Relaxed structures: La2Cu3Ge

One point defect at a time was put into La2Cu3Ge: Ge vacancy; La vacancy (next to 8 Cu and 4 Ge). The perfect cell has 36 atoms. Its lattice was held, and the atoms relaxed.

La2Cu3Ge (Fmmm), relaxed in r2SCAN+D3(BJ):
{"group": "Fmmm", "cell": {"a": 7.898, "b": 8.622, "c": 14.825}, "sites": [["Cu", "8i", 0, 0, 0.1679], ["Cu", "16m", 0, 0.248, 0.4164], ["Ge", "8i", 0, 0, 0.3354], ["La", "8f", 0.25, 0.25, 0.25], ["La", "8g", 0.2373, 0, 0]]}

A neutral Ge vacancy in La2Cu3Ge (Fmmm), 36-atom cell, relaxed in r2SCAN:
{"group": "Fmm2", "cell": {"a": 8.658, "b": 24.04, "c": 14.875}, "sites": [["Cu", "4a", 0, 0, 0.1741], ["Cu", "4a", 0, 0, 0.503], ["Cu", "8c", 0, 0.1643, 0.6657], ["Cu", "8c", 0, 0.1655, 0.0009], ["Cu", "8d", 0.2412, 0, 0.4133], ["Cu", "8d", 0.2453, 0, 0.7486], ["Cu", "16e", 0.2491, 0.1657, 0.2495], ["Cu", "16e", 0.2492, 0.1652, 0.4171], ["Ge", "4a", 0, 0, 0.6684], ["Ge", "8c", 0, 0.1655, 0.1679], ["Ge", "8c", 0, 0.167, 0.499], ["La", "8b", 0.25, 0.25, 0.084], ["La", "8c", 0, 0.0803, 0.3337], ["La", "8c", 0, 0.0866, 0.8331], ["La", "8c", 0, 0.2459, 0.833], ["La", "16e", 0.2496, 0.082, 0.5829]]}

A neutral Ge vacancy in La2Cu3Ge (Fmmm), 36-atom cell, relaxed in PBEsol:
{"group": "Fmm2", "cell": {"a": 8.589, "b": 23.367, "c": 14.819}, "sites": [["Cu", "4a", 0, 0, 0.172], ["Cu", "4a", 0, 0, 0.5025], ["Cu", "8c", 0, 0.1633, 0.6656], ["Cu", "8c", 0, 0.1669, 0.0011], ["Cu", "8d", 0.2449, 0, 0.414], ["Cu", "8d", 0.2451, 0, 0.7486], ["Cu", "16e", 0.2487, 0.1655, 0.4171], ["Cu", "16e", 0.2489, 0.1651, 0.2498], ["Ge", "4a", 0, 0, 0.6679], ["Ge", "8c", 0, 0.165, 0.168], ["Ge", "8c", 0, 0.1671, 0.4991], ["La", "8b", 0.25, 0.25, 0.085], ["La", "8c", 0, 0.0798, 0.3335], ["La", "8c", 0, 0.086, 0.834], ["La", "8c", 0, 0.2462, 0.8326], ["La", "16e", 0.2494, 0.0818, 0.0822]]}

A neutral Ge vacancy in La2Cu3Ge (Fmmm), 36-atom cell, relaxed in r2SCAN+D3(BJ):
{"group": "Fmm2", "cell": {"a": 8.622, "b": 23.694, "c": 14.825}, "sites": [["Cu", "4a", 0, 0, 0.1726], ["Cu", "4a", 0, 0, 0.5026], ["Cu", "8c", 0, 0.1636, 0.6657], ["Cu", "8c", 0, 0.166, 0.001], ["Cu", "8d", 0.2438, 0, 0.4139], ["Cu", "8d", 0.2454, 0, 0.7486], ["Cu", "16e", 0.2488, 0.1653, 0.4171], ["Cu", "16e", 0.249, 0.1653, 0.2496], ["Ge", "4a", 0, 0, 0.6682], ["Ge", "8c", 0, 0.1652, 0.168], ["Ge", "8c", 0, 0.167, 0.499], ["La", "8b", 0.25, 0.25, 0.0845], ["La", "8c", 0, 0.08, 0.3336], ["La", "8c", 0, 0.0861, 0.8339], ["La", "8c", 0, 0.2459, 0.8329], ["La", "16e", 0.2494, 0.0818, 0.0823]]}

A neutral La vacancy (next to 8 Cu and 4 Ge) in La2Cu3Ge (Fmmm), 36-atom cell, relaxed in r2SCAN:
{"group": "F222", "cell": {"a": 8.658, "b": 14.875, "c": 24.04}, "sites": [["Cu", "8f", 0, 0.1678, 0], ["Cu", "16k", 0.0009, 0.1692, 0.6686], ["Cu", "16k", 0.2466, 0.0845, 0.8325], ["Cu", "16k", 0.2469, 0.0837, 0.4998], ["Cu", "16k", 0.2498, 0.083, 0.3319], ["Ge", "8f", 0, 0.1653, 0.5], ["Ge", "16k", 0.0014, 0.1646, 0.166], ["La", "4c", 0.25, 0.25, 0.25], ["La", "8g", 0, 0, 0.0788], ["La", "8g", 0, 0, 0.2527], ["La", "8g", 0, 0, 0.4121], ["La", "8h", 0.25, 0.25, 0.0826], ["La", "8h", 0.25, 0.25, 0.5874]]}

A neutral La vacancy (next to 8 Cu and 4 Ge) in La2Cu3Ge (Fmmm), 36-atom cell, relaxed in PBEsol:
{"group": "F222", "cell": {"a": 8.589, "b": 14.819, "c": 23.367}, "sites": [["Cu", "8f", 0, 0.1678, 0], ["Cu", "16k", 0.001, 0.1688, 0.6693], ["Cu", "16k", 0.2469, 0.084, 0.832], ["Cu", "16k", 0.2469, 0.0837, 0.4997], ["Cu", "16k", 0.2488, 0.0833, 0.1681], ["Ge", "8f", 0, 0.1657, 0.5], ["Ge", "16k", 0.001, 0.1654, 0.8325], ["La", "4c", 0.25, 0.25, 0.25], ["La", "8g", 0, 0, 0.0795], ["La", "8g", 0, 0, 0.2529], ["La", "8g", 0, 0, 0.4124], ["La", "8h", 0.25, 0.25, 0.0832], ["La", "8h", 0.25, 0.25, 0.5877]]}

A neutral La vacancy (next to 8 Cu and 4 Ge) in La2Cu3Ge (Fmmm), 36-atom cell, relaxed in r2SCAN+D3(BJ):
{"group": "F222", "cell": {"a": 8.622, "b": 14.825, "c": 23.694}, "sites": [["Cu", "8f", 0, 0.1678, 0], ["Cu", "16k", 0.0015, 0.1692, 0.6694], ["Cu", "16k", 0.2467, 0.0846, 0.8317], ["Cu", "16k", 0.2468, 0.0837, 0.4997], ["Cu", "16k", 0.2498, 0.083, 0.168], ["Ge", "8f", 0, 0.1654, 0.5], ["Ge", "16k", 0.0004, 0.1649, 0.1668], ["La", "4c", 0.25, 0.25, 0.25], ["La", "8g", 0, 0, 0.0791], ["La", "8g", 0, 0, 0.2528], ["La", "8g", 0, 0, 0.412], ["La", "8h", 0.25, 0.25, 0.0829], ["La", "8h", 0.25, 0.25, 0.5877]]}
